Relaxed structures: SnGe5SSe5

In SnGe5SSe5, a fraction x of the Sn atoms was replaced by Pb. Every composition used one cell of 24 atoms with 2 of these sites, and the atoms and the lattice relaxed.

SnGe5SSe5 (Pm), relaxed in PBEsol (GPAW) (doubtful: it relaxed to a cell whose proportions differ from the given one's by over 8%):
{"group": "Pm", "cell": {"a": 6.831, "b": 3.934, "c": 9.912, "beta": 90.11}, "sites": [["Ge", "1a", 0.0042, 0, 0.9884], ["Ge", "1a", 0.3396, 0, 0.6421], ["Ge", "1a", 0.6647, 0, 0.3204], ["Ge", "1b", 0.1693, 0.5, 0.3229], ["Ge", "1b", 0.4945, 0.5, 0.9971], ["S", "1b", 0.4859, 0.5, 0.5094], ["Se", "1a", 0.0142, 0, 0.4993], ["Se", "1a", 0.3369, 0, 0.178], ["Se", "1a", 0.6632, 0, 0.8557], ["Se", "1b", 0.1722, 0.5, 0.8472], ["Se", "1b", 0.8332, 0.5, 0.1826], ["Sn", "1b", 0.8222, 0.5, 0.6569]]}

SnGe5SSe5 (Pm), relaxed in SCAN+rVV10 (VASP):
{"group": "Pm", "cell": {"a": 6.845, "b": 3.95, "c": 10.206, "beta": 90.07}, "sites": [["Ge", "1a", 0.0036, 0, 0.0142], ["Ge", "1a", 0.338, 0, 0.3613], ["Ge", "1a", 0.6658, 0, 0.6822], ["Ge", "1b", 0.1677, 0.5, 0.6818], ["Ge", "1b", 0.4936, 0.5, 0.007], ["S", "1b", 0.4885, 0.5, 0.4863], ["Se", "1a", 0.0132, 0, 0.4978], ["Se", "1a", 0.3376, 0, 0.8184], ["Se", "1a", 0.6637, 0, 0.1405], ["Se", "1b", 0.1725, 0.5, 0.1485], ["Se", "1b", 0.8338, 0.5, 0.8145], ["Sn", "1b", 0.8221, 0.5, 0.3474]]}

SnPbGe10S2Se10 (Cm), relaxed in PBEsol (GPAW) (doubtful: it relaxed to a cell whose proportions differ from the given one's by over 8%):
{"group": "Cm", "cell": {"a": 13.711, "b": 7.881, "c": 12.066, "beta": 124.45}, "sites": [["Ge", "2a", 0.0016, 0, 0.9976], ["Ge", "2a", 0.0031, 0.5, 0.0007], ["Ge", "2a", 0.3255, 0.5, 0.3215], ["Ge", "2a", 0.3269, 0, 0.3231], ["Ge", "4b", 0.0771, 0.2486, 0.319], ["Ge", "4b", 0.2422, 0.2491, 0.9889], ["Ge", "4b", 0.4004, 0.2519, 0.6394], ["Pb", "2a", 0.168, 0.5, 0.6584], ["S", "2a", 0.2615, 0, 0.5092], ["S", "2a", 0.2641, 0.5, 0.5056], ["Se", "2a", 0.0877, 0, 0.8475], ["Se", "2a", 0.0886, 0.5, 0.851], ["Se", "2a", 0.4249, 0.5, 0.1818], ["Se", "2a", 0.4251, 0, 0.1838], ["Se", "4b", 0.1703, 0.2483, 0.1782], ["Se", "4b", 0.3483, 0.2475, 0.8594], ["Se", "4b", 0.4896, 0.2541, 0.4967], ["Sn", "2a", 0.1673, 0, 0.6567]]}

SnPbGe10S2Se10 (Cm), relaxed in SCAN+rVV10 (VASP):
{"group": "Cm", "cell": {"a": 13.731, "b": 7.913, "c": 12.324, "beta": 123.82}, "sites": [["Ge", "2a", 0.0044, 0, 0.0044], ["Ge", "2a", 0.0062, 0.5, 0.0064], ["Ge", "2a", 0.0065, 0, 0.6824], ["Ge", "2a", 0.0072, 0.5, 0.6819], ["Ge", "4b", 0.2541, 0.251, 0.0131], ["Ge", "4b", 0.2597, 0.2485, 0.6833], ["Ge", "4b", 0.2637, 0.2537, 0.3641], ["Pb", "2a", 0.0096, 0.5, 0.3434], ["S", "2a", 0.2494, 0, 0.4874], ["S", "2a", 0.2552, 0.5, 0.4892], ["Se", "2a", 0.2359, 0, 0.1448], ["Se", "2a", 0.2374, 0.5, 0.1484], ["Se", "2a", 0.2401, 0.5, 0.8134], ["Se", "2a", 0.2409, 0, 0.8144], ["Se", "4b", 0.4864, 0.2512, 0.1375], ["Se", "4b", 0.4905, 0.2488, 0.8188], ["Se", "4b", 0.492, 0.2538, 0.5004], ["Sn", "2a", 0.0143, 0, 0.3497]]}

PbGe5SSe5 (Pm), relaxed in r2SCAN (VASP):
{"group": "Pm", "cell": {"a": 6.871, "b": 3.951, "c": 10.772, "beta": 90.09}, "sites": [["Ge", "1a", 0.0056, 0, 0.9883], ["Ge", "1a", 0.3361, 0, 0.6229], ["Ge", "1a", 0.6658, 0, 0.3114], ["Ge", "1b", 0.1691, 0.5, 0.3117], ["Ge", "1b", 0.4963, 0.5, 0.9913], ["Pb", "1b", 0.8248, 0.5, 0.6526], ["S", "1b", 0.4792, 0.5, 0.5105], ["Se", "1a", 0.0176, 0, 0.5011], ["Se", "1a", 0.3377, 0, 0.1862], ["Se", "1a", 0.6679, 0, 0.8708], ["Se", "1b", 0.1683, 0.5, 0.8631], ["Se", "1b", 0.8317, 0.5, 0.1901]]}

PbGe5SSe5 (Pm), relaxed in PBEsol (GPAW):
{"group": "Pm", "cell": {"a": 6.874, "b": 3.944, "c": 10.008, "beta": 90.16}, "sites": [["Ge", "1a", 0.1704, 0, 0.3219], ["Ge", "1a", 0.4949, 0, 0.0012], ["Ge", "1b", 0.0061, 0.5, 0.9897], ["Ge", "1b", 0.3367, 0.5, 0.6365], ["Ge", "1b", 0.6646, 0.5, 0.3175], ["Pb", "1a", 0.821, 0, 0.6584], ["S", "1a", 0.4771, 0, 0.5053], ["Se", "1a", 0.1743, 0, 0.8511], ["Se", "1a", 0.8325, 0, 0.183], ["Se", "1b", 0.0199, 0.5, 0.494], ["Se", "1b", 0.3385, 0.5, 0.1783], ["Se", "1b", 0.6638, 0.5, 0.8631]]}

PbGe5SSe5 (Pm), relaxed in SCAN+rVV10 (VASP):
{"group": "Pm", "cell": {"a": 6.888, "b": 3.959, "c": 10.289, "beta": 90.09}, "sites": [["Ge", "1a", 0.0062, 0, 0.9887], ["Ge", "1a", 0.3365, 0, 0.6325], ["Ge", "1a", 0.6628, 0, 0.3144], ["Ge", "1b", 0.1691, 0.5, 0.3174], ["Ge", "1b", 0.4955, 0.5, 0.9964], ["Pb", "1b", 0.824, 0.5, 0.655], ["S", "1b", 0.4788, 0.5, 0.5102], ["Se", "1a", 0.0194, 0, 0.497], ["Se", "1a", 0.3377, 0, 0.1806], ["Se", "1a", 0.6657, 0, 0.8659], ["Se", "1b", 0.1726, 0.5, 0.8559], ["Se", "1b", 0.8317, 0.5, 0.1861]]}
